Relaxed structures: ZnS

In ZnS, one Zn atom in 16 was replaced by Cr, Te or Pb. All runs used one cell of 32 atoms, in which the atoms and the lattice relaxed.

Cr substituting for Zn in ZnS (F-43m), 1 in 16, spin-polarized, relaxed in r2SCAN:
{"group": "I-43m", "cell": {"a": 10.798}, "sites": [["Cr", "2a", 0, 0, 0], ["S", "8c", 0.1275, 0.1275, 0.1275], ["S", "24g", 0.1245, 0.1245, 0.6253], ["Zn", "6b", 0, 0, 0.5], ["Zn", "24g", 0.0002, 0.2509, 0.2509]]}

Cr substituting for Zn in ZnS (F-43m), 1 in 16, spin-polarized, relaxed in PBEsol:
{"group": "I-43m", "cell": {"a": 10.723}, "sites": [["Cr", "2a", 0, 0, 0], ["S", "8c", 0.1261, 0.1261, 0.1261], ["S", "24g", 0.1246, 0.1246, 0.6253], ["Zn", "6b", 0, 0, 0.5], ["Zn", "24g", 0.0003, 0.2505, 0.2505]]}

Cr substituting for Zn in ZnS (F-43m), 1 in 16, spin-polarized, relaxed in r2SCAN+rVV10:
{"group": "I-43m", "cell": {"a": 10.756}, "sites": [["Cr", "2a", 0, 0, 0], ["S", "8c", 0.1275, 0.1275, 0.1275], ["S", "24g", 0.1245, 0.1245, 0.6253], ["Zn", "6b", 0, 0, 0.5], ["Zn", "24g", 0.0002, 0.2509, 0.2509]]}

Te substituting for Zn in ZnS (F-43m), 1 in 16, relaxed in r2SCAN:
{"group": "R3m", "cell": {"a": 15.383, "c": 9.503}, "sites": [["S", "3a", 0, 0, 0.2741], ["S", "9b", 0.0971, 0.1943, 0.9044], ["S", "9b", 0.1684, 0.3367, 0.5804], ["S", "9b", 0.1688, 0.0844, 0.5862], ["S", "18c", 0.0012, 0.249, 0.2524], ["Te", "3a", 0, 0, 0.9183], ["Zn", "9b", 0.0845, 0.169, 0.6567], ["Zn", "9b", 0.1634, 0.0817, 0.3387], ["Zn", "9b", 0.1667, 0.3334, 0.3332], ["Zn", "18c", 0.0783, 0.4097, 0.6734]]}

Te substituting for Zn in ZnS (F-43m), 1 in 16, relaxed in PBEsol:
{"group": "R3m", "cell": {"a": 15.279, "c": 9.439}, "sites": [["S", "3a", 0, 0, 0.2689], ["S", "9b", 0.0975, 0.1949, 0.9045], ["S", "9b", 0.1682, 0.3365, 0.5804], ["S", "9b", 0.1686, 0.0843, 0.5859], ["S", "18c", 0.0009, 0.2488, 0.2528], ["Te", "3a", 0, 0, 0.9172], ["Zn", "9b", 0.0843, 0.1686, 0.6574], ["Zn", "9b", 0.163, 0.0815, 0.3387], ["Zn", "9b", 0.1667, 0.3334, 0.3331], ["Zn", "18c", 0.0785, 0.4096, 0.6739]]}

Te substituting for Zn in ZnS (F-43m), 1 in 16, relaxed in r2SCAN+rVV10:
{"group": "R3m", "cell": {"a": 15.321, "c": 9.463}, "sites": [["S", "3a", 0, 0, 0.2725], ["S", "9b", 0.0974, 0.1947, 0.9044], ["S", "9b", 0.1684, 0.3369, 0.5803], ["S", "9b", 0.1687, 0.0844, 0.5861], ["S", "18c", 0.0011, 0.2489, 0.2526], ["Te", "3a", 0, 0, 0.918], ["Zn", "9b", 0.0845, 0.169, 0.6566], ["Zn", "9b", 0.1634, 0.0817, 0.3385], ["Zn", "9b", 0.1667, 0.3334, 0.3331], ["Zn", "18c", 0.0784, 0.4097, 0.6738]]}

Pb substituting for Zn in ZnS (F-43m), 1 in 16, relaxed in r2SCAN:
{"group": "I-43m", "cell": {"a": 10.919}, "sites": [["Pb", "2a", 0, 0, 0], ["S", "8c", 0.1457, 0.1457, 0.1457], ["S", "24g", 0.1219, 0.1219, 0.6263], ["Zn", "6b", 0, 0, 0.5], ["Zn", "24g", 0.0001, 0.2555, 0.2555]]}

Pb substituting for Zn in ZnS (F-43m), 1 in 16, relaxed in PBEsol:
{"group": "I-43m", "cell": {"a": 10.849}, "sites": [["Pb", "2a", 0, 0, 0], ["S", "8c", 0.1458, 0.1458, 0.1458], ["S", "24g", 0.1221, 0.1221, 0.6262], ["Zn", "6b", 0, 0, 0.5], ["Zn", "24g", 0.0004, 0.2554, 0.7446]]}

Pb substituting for Zn in ZnS (F-43m), 1 in 16, relaxed in r2SCAN+rVV10:
{"group": "I-43m", "cell": {"a": 10.874}, "sites": [["Pb", "2a", 0, 0, 0], ["S", "8c", 0.1459, 0.1459, 0.1459], ["S", "24g", 0.1219, 0.1219, 0.6263], ["Zn", "6b", 0, 0, 0.5], ["Zn", "24g", 0.0002, 0.2555, 0.7445]]}
